Relaxed structures: Y6AlSb2

One point defect at a time was put into Y6AlSb2: Y vacancy (11-fold site); Al-on-Sb antisite; C interstitial. The perfect cell has 27 atoms. Its lattice was held, and the atoms relaxed.

A neutral Y vacancy (11-fold site) in Y6AlSb2 (P-62m), 27-atom cell, relaxed in r2SCAN:
26
Lattice="-8.2393 0 -4.3655 4.1197 7.1355 -4.3655 4.1197 -7.1355 -4.3655" pbc="T T T"
Al 0.049 0 -8.79
Al 7.832 0 -8.793
Y -1.57 -2.805 -8.728
Y -1.57 2.805 -8.728
Y 3.271 0 -8.642
Y -3.009 -5.408 -6.728
Y -3.009 5.408 -6.728
Sb -4.063 -2.477 -6.598
Sb -4.063 2.477 -6.598
Sb 0.022 -4.658 -6.483
Sb 4.138 -2.453 -6.533
Y 1.082 -1.748 -6.532
Y -2.196 0 -6.54
Y 1.082 1.748 -6.532
Sb 4.138 2.453 -6.533
Sb 0.022 4.658 -6.483
Y 6.076 0 -6.44
Y 2.466 -4.27 -4.356
Y -1.575 -2.917 -4.37
Y 3.243 0 -4.42
Y -1.575 2.917 -4.37
Y 2.466 4.27 -4.356
Al -0.039 0 -4.285
Y -2.35 0 -2.352
Y 1.145 -1.739 -2.028
Y 1.145 1.739 -2.028

A neutral Y vacancy (11-fold site) in Y6AlSb2 (P-62m), 27-atom cell, relaxed in PBEsol:
26
Lattice="-8.164 0 -4.2475 4.082 7.0703 -4.2475 4.082 -7.0703 -4.2475" pbc="T T T"
Y -2.127 0 -10.513
Al 7.674 0 -8.658
Y -1.543 -2.792 -8.494
Al 0.059 0 -8.539
Y -1.543 2.792 -8.494
Y 3.296 0 -8.406
Y -2.979 -5.408 -6.612
Y -2.979 5.408 -6.612
Sb -3.979 -2.479 -6.433
Sb -3.979 2.479 -6.433
Sb -0.001 -4.576 -6.286
Sb 4.104 -2.433 -6.346
Y 1.07 -1.707 -6.306
Y -2.145 0 -6.329
Y 1.07 1.707 -6.306
Sb 4.104 2.433 -6.346
Sb -0.001 4.576 -6.286
Y 3.288 0 -4.285
Y 2.414 -4.214 -4.245
Y -1.612 -2.913 -4.219
Y -1.612 2.913 -4.219
Y 2.414 4.214 -4.245
Al -0.043 0 -4.11
Y -2.474 0 -2.4
Y 1.2 -1.736 -1.956
Y 1.2 1.736 -1.956

A neutral Al-on-Sb antisite in Y6AlSb2 (P-62m), 27-atom cell, relaxed in r2SCAN:
{"group": "R3", "cell": {"a": 14.271, "c": 13.096}, "sites": [["Al", "3a", 0, 0, 0.1661], ["Al", "9b", 0.0003, 0.6653, 0.6667], ["Sb", "3a", 0, 0, 0.5021], ["Sb", "3a", 0, 0, 0.8319], ["Sb", "9b", 0.0018, 0.334, 0.5], ["Y", "9b", 0.0679, 0.1983, 0.3327], ["Y", "9b", 0.0681, 0.1999, 0.0004], ["Y", "9b", 0.0688, 0.2012, 0.6669], ["Y", "9b", 0.1688, 0.7512, 0.4991], ["Y", "9b", 0.1703, 0.7524, 0.1678], ["Y", "9b", 0.1757, 0.7508, 0.8331]]}

A neutral Al-on-Sb antisite in Y6AlSb2 (P-62m), 27-atom cell, relaxed in PBEsol:
{"group": "R3", "cell": {"a": 14.141, "c": 12.742}, "sites": [["Al", "3a", 0, 0, 0.833], ["Al", "9b", 0.0013, 0.664, 0.3333], ["Sb", "3a", 0, 0, 0.1686], ["Sb", "3a", 0, 0, 0.4986], ["Sb", "9b", 0.0013, 0.3339, 0.1667], ["Y", "9b", 0.065, 0.1975, 0.001], ["Y", "9b", 0.0655, 0.1993, 0.6659], ["Y", "9b", 0.066, 0.2004, 0.3331], ["Y", "9b", 0.1687, 0.7509, 0.1642], ["Y", "9b", 0.1699, 0.7523, 0.8361], ["Y", "9b", 0.1761, 0.7504, 0.4996]]}

A neutral C interstitial in Y6AlSb2 (P-62m), 27-atom cell, relaxed in r2SCAN:
28
Lattice="-8.2393 0 -4.3655 4.1197 7.1355 -4.3655 4.1197 -7.1355 -4.3655" pbc="T T T"
Y -1.661 -2.824 -8.812
Y 3.276 0.027 -8.812
Al 0.002 -0.003 -8.662
Y -1.585 2.746 -8.605
Y 1.12 -1.94 -6.65
Y -3.093 5.356 -6.67
Y -3.131 -5.338 -6.58
Sb -0.038 -4.789 -6.581
Sb 4.166 -2.361 -6.581
Y 6.188 0.042 -6.58
Sb -4.152 2.36 -6.575
Sb 0.032 4.776 -6.575
Sb -3.98 -2.38 -6.477
Sb 4.051 2.256 -6.477
Y -1.939 0.035 -6.194
Y 0.94 1.697 -6.194
Y 2.501 -4.331 -4.42
Y -5.01 0.024 -4.406
Y -1.78 3.082 -4.442
Y 2.484 4.351 -4.406
Y -1.614 -3.053 -4.255
Al 0.337 -0.584 -4.298
Y 3.451 -0.129 -4.255
C -0.664 1.151 -4.323
Y -1.998 0.048 -2.525
Y 0.957 1.754 -2.525
Y 1.187 -2.055 -1.956
Al -0.048 0.082 -0.138

A neutral C interstitial in Y6AlSb2 (P-62m), 27-atom cell, relaxed in PBEsol:
28
Lattice="-8.164 0 -4.2475 4.082 7.0703 -4.2475 4.082 -7.0703 -4.2475" pbc="T T T"
Y -1.663 -2.837 -8.563
Y 3.288 0.021 -8.563
Al -0.012 0.02 -8.432
Y -1.585 2.745 -8.351
Y 1.102 -1.909 -6.499
Y -3.082 5.338 -6.486
Y -3.103 -5.314 -6.413
Sb -0.037 -4.742 -6.406
Sb 4.125 -2.339 -6.406
Y 6.153 0.03 -6.413
Sb -4.116 2.343 -6.407
Sb 0.028 4.736 -6.407
Sb -3.941 -2.368 -6.298
Sb 4.021 2.229 -6.298
Y -1.927 0.036 -6.03
Y 0.932 1.687 -6.03
Y 2.451 -4.245 -4.305
Y -4.918 0.021 -4.3
Y -1.776 3.077 -4.325
Y 2.441 4.27 -4.3
Al 0.34 -0.589 -4.152
C -0.66 1.143 -4.2
Y -1.604 -3.047 -4.15
Y 3.441 -0.134 -4.15
Y -1.995 0.052 -2.446
Y 0.952 1.754 -2.446
Y 1.188 -2.057 -1.86
Al -0.045 0.077 -0.147
